Relaxed structures: Fe2O3

A uniaxial stress strained Fe2O3 along [0001]. Positive strain is tensile. The atoms and the rest of the lattice relaxed, so that the only stress is the imposed one.

Fe2O3 (R-3c), -1% uniaxial strain along [0001], spin-polarized, relaxed in PBE (VASP):
{"group": "R-3c", "cell": {"a": 4.802, "c": 13.189}, "sites": [["Fe", "12c", 0, 0, 0.154], ["O", "18e", 0, 0.3128, 0.25]]}

Fe2O3 (R-3c), -2% uniaxial strain along [0001], spin-polarized, relaxed in PBE (VASP):
{"group": "R-3c", "cell": {"a": 4.82, "c": 13.055}, "sites": [["Fe", "12c", 0, 0, 0.1537], ["O", "18e", 0, 0.3125, 0.25]]}

Fe2O3 (R-3c), -3% uniaxial strain along [0001], spin-polarized, relaxed in PBE (VASP):
{"group": "R-3c", "cell": {"a": 4.838, "c": 12.922}, "sites": [["Fe", "12c", 0, 0, 0.1533], ["O", "18e", 0, 0.3122, 0.75]]}

Fe2O3 (R-3c), -3% uniaxial strain along [0001], other dimensions held, spin-polarized, relaxed in PBE (VASP):
{"group": "R-3c", "cell": {"a": 4.785, "c": 12.922}, "sites": [["Fe", "12c", 0, 0, 0.1535], ["O", "18e", 0, 0.3134, 0.25]]}
